Relaxed structures: ZnWO4

A uniaxial stress strained ZnWO4 along [001]. Positive strain is tensile. The atoms and the rest of the lattice relaxed, so that the only stress is the imposed one.

ZnWO4 (P2/c), -2.4% uniaxial strain along [001], relaxed in r2SCAN (our DFT code):
{"group": "P2/c", "cell": {"a": 4.714, "b": 5.782, "c": 4.795, "beta": 90.54}, "sites": [["O", "4g", 0.245, 0.1241, 0.0935], ["O", "4g", 0.2832, 0.3965, 0.565], ["W", "2f", 0.5, 0.3144, 0.25], ["Zn", "2e", 0, 0.1838, 0.75]]}

ZnWO4 (P2/c), -2.4% uniaxial strain along [001], relaxed in PBEsol (our DFT code):
{"group": "P2/c", "cell": {"a": 4.705, "b": 5.771, "c": 4.79, "beta": 90.56}, "sites": [["O", "4g", 0.2438, 0.1238, 0.0936], ["O", "4g", 0.2829, 0.397, 0.5667], ["W", "2f", 0.5, 0.3159, 0.25], ["Zn", "2e", 0, 0.1823, 0.75]]}

ZnWO4 (P2/c), -2.4% uniaxial strain along [001], relaxed in LDA (SIESTA):
{"group": "P2/c", "cell": {"a": 4.663, "b": 5.69, "c": 4.77, "beta": 90.16}, "sites": [["O", "4g", 0.242, 0.119, 0.095], ["O", "4g", 0.2812, 0.3988, 0.5684], ["W", "2f", 0.5, 0.3149, 0.25], ["Zn", "2e", 0, 0.1801, 0.75]]}

ZnWO4 (P2/c), -1.2% uniaxial strain along [001], relaxed in r2SCAN (our DFT code):
{"group": "P2/c", "cell": {"a": 4.694, "b": 5.752, "c": 4.854, "beta": 90.56}, "sites": [["O", "4g", 0.2444, 0.124, 0.0951], ["O", "4g", 0.2832, 0.3953, 0.5642], ["W", "2f", 0.5, 0.3157, 0.25], ["Zn", "2e", 0, 0.1816, 0.75]]}

ZnWO4 (P2/c), -1.2% uniaxial strain along [001], relaxed in PBEsol (our DFT code):
{"group": "P2/c", "cell": {"a": 4.684, "b": 5.742, "c": 4.849, "beta": 90.57}, "sites": [["O", "4g", 0.2432, 0.1238, 0.0953], ["O", "4g", 0.283, 0.3956, 0.5659], ["W", "2f", 0.5, 0.3172, 0.25], ["Zn", "2e", 0, 0.18, 0.75]]}

ZnWO4 (P2/c), -1.2% uniaxial strain along [001], relaxed in LDA (SIESTA):
{"group": "P2/c", "cell": {"a": 4.641, "b": 5.669, "c": 4.829, "beta": 90.28}, "sites": [["O", "4g", 0.2415, 0.1195, 0.0959], ["O", "4g", 0.2811, 0.3976, 0.5672], ["W", "2f", 0.5, 0.3165, 0.25], ["Zn", "2e", 0, 0.1784, 0.75]]}

ZnWO4 (P2/c), +1.2% uniaxial strain along [001], relaxed in r2SCAN (our DFT code):
{"group": "P2/c", "cell": {"a": 4.656, "b": 5.699, "c": 4.971, "beta": 90.56}, "sites": [["O", "4g", 0.2433, 0.1241, 0.0987], ["O", "4g", 0.2833, 0.3928, 0.5628], ["W", "2f", 0.5, 0.3184, 0.25], ["Zn", "2e", 0, 0.1778, 0.75]]}

ZnWO4 (P2/c), +1.2% uniaxial strain along [001], relaxed in PBEsol (our DFT code):
{"group": "P2/c", "cell": {"a": 4.647, "b": 5.69, "c": 4.966, "beta": 90.58}, "sites": [["O", "4g", 0.2421, 0.1241, 0.0988], ["O", "4g", 0.2831, 0.3929, 0.5645], ["W", "2f", 0.5, 0.3201, 0.25], ["Zn", "2e", 0, 0.1761, 0.75]]}

ZnWO4 (P2/c), +1.2% uniaxial strain along [001], relaxed in LDA (SIESTA):
{"group": "P2/c", "cell": {"a": 4.598, "b": 5.629, "c": 4.946, "beta": 90.46}, "sites": [["O", "4g", 0.2405, 0.1205, 0.0981], ["O", "4g", 0.2811, 0.3948, 0.5651], ["W", "2f", 0.5, 0.3198, 0.25], ["Zn", "2e", 0, 0.1748, 0.75]]}

ZnWO4 (P2/c), +2.4% uniaxial strain along [001], relaxed in r2SCAN (our DFT code):
{"group": "P2/c", "cell": {"a": 4.639, "b": 5.675, "c": 5.03, "beta": 90.54}, "sites": [["O", "4g", 0.2428, 0.1242, 0.1007], ["O", "4g", 0.2834, 0.3915, 0.5622], ["W", "2f", 0.5, 0.3198, 0.25], ["Zn", "2e", 0, 0.1762, 0.75]]}

ZnWO4 (P2/c), +2.4% uniaxial strain along [001], relaxed in PBEsol (our DFT code):
{"group": "P2/c", "cell": {"a": 4.629, "b": 5.666, "c": 5.025, "beta": 90.57}, "sites": [["O", "4g", 0.2416, 0.1243, 0.1008], ["O", "4g", 0.2833, 0.3915, 0.5638], ["W", "2f", 0.5, 0.3215, 0.25], ["Zn", "2e", 0, 0.1744, 0.75]]}

ZnWO4 (P2/c), +2.4% uniaxial strain along [001], relaxed in LDA (SIESTA):
{"group": "P2/c", "cell": {"a": 4.579, "b": 5.609, "c": 5.004, "beta": 90.54}, "sites": [["O", "4g", 0.24, 0.1211, 0.0993], ["O", "4g", 0.2811, 0.3934, 0.5642], ["W", "2f", 0.5, 0.3216, 0.25], ["Zn", "2e", 0, 0.1732, 0.75]]}

ZnWO4 (P2/c), +2.4% uniaxial strain along [001], other dimensions held, relaxed in r2SCAN (our DFT code):
{"group": "P2/c", "cell": {"a": 4.674, "b": 5.725, "c": 5.031, "beta": 90.59}, "sites": [["O", "4g", 0.2435, 0.1262, 0.1007], ["O", "4g", 0.2849, 0.3915, 0.562], ["W", "2f", 0.5, 0.3197, 0.25], ["Zn", "2e", 0, 0.1778, 0.75]]}

ZnWO4 (P2/c), +2.4% uniaxial strain along [001], other dimensions held, relaxed in PBEsol (our DFT code):
{"group": "P2/c", "cell": {"a": 4.665, "b": 5.716, "c": 5.026, "beta": 90.6}, "sites": [["O", "4g", 0.2422, 0.1263, 0.1009], ["O", "4g", 0.2849, 0.3916, 0.5637], ["W", "2f", 0.5, 0.3216, 0.25], ["Zn", "2e", 0, 0.1757, 0.75]]}

ZnWO4 (P2/c), +2.4% uniaxial strain along [001], other dimensions held, relaxed in LDA (SIESTA):
{"group": "P2/c", "cell": {"a": 4.619, "b": 5.649, "c": 5.005, "beta": 90.39}, "sites": [["O", "4g", 0.2404, 0.1228, 0.1002], ["O", "4g", 0.283, 0.3933, 0.5648], ["W", "2f", 0.5, 0.3213, 0.25], ["Zn", "2e", 0, 0.174, 0.75]]}
